Relaxed structures: PtHg4

One point defect at a time was put into PtHg4: Pt vacancy; Hg vacancy; H interstitial. The perfect cell has 25 atoms. Its lattice was held, and the atoms relaxed.

PtHg4 (Im-3m), relaxed in PBE (GPAW):
{"group": "Im-3m", "cell": {"a": 6.372}, "sites": [["Hg", "8c", 0.25, 0.25, 0.25], ["Pt", "2a", 0, 0, 0]]}

A neutral Pt vacancy in PtHg4 (Im-3m), 25-atom cell, relaxed in PBE (GPAW):
{"group": "R-3m", "cell": {"a": 9.011, "c": 27.59}, "sites": [["Hg", "3b", 0, 0, 0.5], ["Hg", "6c", 0, 0, 0.0958], ["Hg", "6c", 0, 0, 0.3009], ["Hg", "9d", 0, 0.5, 0.5], ["Hg", "18h", 0.0007, 0.5003, 0.9011], ["Hg", "18h", 0.0128, 0.5064, 0.6983], ["Pt", "6c", 0, 0, 0.1999], ["Pt", "6c", 0, 0, 0.4006]]}

A neutral Hg vacancy in PtHg4 (Im-3m), 25-atom cell, relaxed in PBE (GPAW):
{"group": "C2/m", "cell": {"a": 15.607, "b": 9.011, "c": 10.566, "beta": 119.5}, "sites": [["Hg", "2c", 0, 0, 0.5], ["Hg", "4f", 0.25, 0.25, 0.5], ["Hg", "4i", 0.0867, 0.5, 0.3081], ["Hg", "4i", 0.0978, 0, 0.298], ["Hg", "4i", 0.2015, 0, 0.0999], ["Hg", "4i", 0.2018, 0.5, 0.1105], ["Hg", "8j", 0.0524, 0.2507, 0.9026], ["Hg", "8j", 0.1361, 0.2629, 0.6859], ["Pt", "2b", 0, 0.5, 0], ["Pt", "4i", 0.1008, 0, 0.7987], ["Pt", "4i", 0.2042, 0.5, 0.6025]]}

A neutral H interstitial in PtHg4 (Im-3m), 25-atom cell, relaxed in PBE (GPAW):
26
Lattice="-6.3717 -6.3717 0 0 6.3717 -6.3717 3.1859 -3.1859 -9.5576" pbc="T T T"
Hg -1.599 -1.524 -14.354
Hg 1.461 1.785 -14.204
Pt -0.015 0.038 -12.728
Hg -1.578 -1.579 -11.165
Hg -1.64 -4.793 -11.103
Hg 1.612 -1.524 -11.145
Hg 1.562 1.623 -11.091
Pt -3.177 -3.137 -9.567
Hg -4.644 -1.392 -8.101
Hg -1.531 -1.556 -7.991
Hg 1.624 -1.486 -7.997
Hg -1.593 1.667 -7.952
Hg -4.8 -4.66 -7.943
Hg -1.653 -4.749 -7.934
Pt 0.009 0.069 -6.381
H 0.019 4.677 -6.388
Pt -0.003 6.311 -6.369
Hg -4.752 -7.928 -4.841
Hg -4.792 -4.705 -4.779
Hg -1.609 -4.75 -4.763
Hg -1.549 -1.583 -4.823
Hg -1.593 1.659 -4.779
Hg -4.665 -1.414 -4.655
Pt -3.188 -3.148 -3.183
Hg -1.717 -1.414 -1.706
Hg -4.791 -4.717 -1.581
